Orthorhombic BaSrMg6Ag4 from first principles

BaSrMg6Ag4 was built from SrMg3Ag2 (P6/mmm) by making a 2 + 2 superlattice of Sr and Ba (11-20) planes (on the ordered crystal's own axes).

How was it computed?
We optimised the atoms and lattice with plane-wave r2SCAN in VASP, keeping the symmetry. For comparison we relaxed it with PBEsol (VASP) and the machine-learned potential PET-OMat-S.

Computing times, on virtual CPUs of a shared Intel Xeon server
Method | k-points | One run
r2SCAN (VASP) | 7×3×3 | 3.6 min on 16 CPUs
PBEsol (VASP) | 7×3×3 | 3.5 min on 6 CPUs
v2-sregTM (VASP) | 7×3×3 | 3.5 min on 8 CPUs
PET-OMat-S | n/a | under 1 s on 1 CPU
One run is the wall time to compute the 24-atom cell from scratch, at fixed geometry with those k-points, plus any analysis of its bands, orbitals and charges, which differs between methods.

The density of states is a broadened average over interpolated bands, and can be 20% or more from the value at the Fermi level itself.

What does the calculation predict?
Property | Method and value
Formation energy (eV/atom) | r2SCAN gives −0.192, PBEsol gives −0.204, PET-OMat-S gives −0.224
Volume per atom (Å³) | r2SCAN gives 24.74, PBEsol gives 24.05, PET-OMat-S gives 25.41
Bulk modulus (GPa) | PET-OMat-S gives 36
Density of states within 0.4 eV of E_F (states/eV per atom) | r2SCAN gives 0.52, PBEsol gives 0.54

It has no band gap in r2SCAN.

What is known of its stability?
At 0 K, PET-OMat-S finds no imaginary vibration in a supercell of 48 atoms.

Where are the atoms?
data_BaSrMg6Ag4
_symmetry_space_group_name_H-M 'Pmma'
_symmetry_Int_Tables_number 51
_cell_length_a 10.549
_cell_length_b 4.601
_cell_length_c 12.234
_cell_angle_alpha 90
_cell_angle_beta 90
_cell_angle_gamma 90
loop_
_atom_site_label
_atom_site_fract_x
_atom_site_fract_y
_atom_site_fract_z
Mg1 0 0.5 0.5
Mg2 0 0.5 0
Mg3 0.504 0.5 0.2463
Mg4 0.25 0.5 0.6285
Mg5 0.25 0.5 0.12
Ba1 0.25 0 0.3726
Sr1 0.75 0 0.1237
Ag1 0.0863 0 0.6297
Ag2 0.0808 0 0.1203